Relaxed structures: Mn2P2S3Te3

Sheets with different numbers of (001) layers were taken from layered Mn2P2S3Te3, stacked as in the bulk. Indices refer to the conventional cell of the ordered crystal (Cm). Each sheet stands free in vacuum, and its atoms and in-plane lattice relaxed.

A sheet of Mn2P2S3Te3 (Cm), 1 layer, spin-polarized, relaxed in rev-vdW-DF2 (VASP):
10
Lattice="6.3833 -0.0034 0 -3.1889 5.5297 0 0 0 16.3781" pbc="T T F"
Te 3.931 -0.002 6.505
Te 1.227 2.123 6.505
Te -1.964 3.406 6.505
P 0 0 7.009
Mn 3.193 1.841 8.556
Mn 0.002 3.685 8.556
P 0 0 9.242
S 1.994 -0.001 9.84
S -0.996 1.728 9.84
S 2.196 3.8 9.84

A sheet of Mn2P2S3Te3 (Cm), 2 layers, spin-polarized, relaxed in rev-vdW-DF2 (VASP):
20
Lattice="6.3793 -0.001 0 -3.1848 5.5274 0 0 0 23.0625" pbc="T T F"
Te 3.938 0.015 6.5
Te 1.24 2.145 6.508
Te -1.953 3.42 6.5
P 0.01 0.016 7.004
Mn 3.205 1.868 8.549
Mn 0.019 3.709 8.549
P 0.012 0.021 9.237
S 2.018 0.024 9.82
S -0.986 1.761 9.82
S 2.208 3.819 9.856
Te 0.177 0.306 13.234
Te 3.363 1.553 13.192
Te -0.333 3.69 13.192
P 2.132 3.689 13.676
Mn 5.31 1.849 15.25
Mn -1.048 5.524 15.25
P 2.127 3.68 15.913
S 1.133 1.96 16.532
S 4.118 3.68 16.529
S 1.134 5.405 16.529
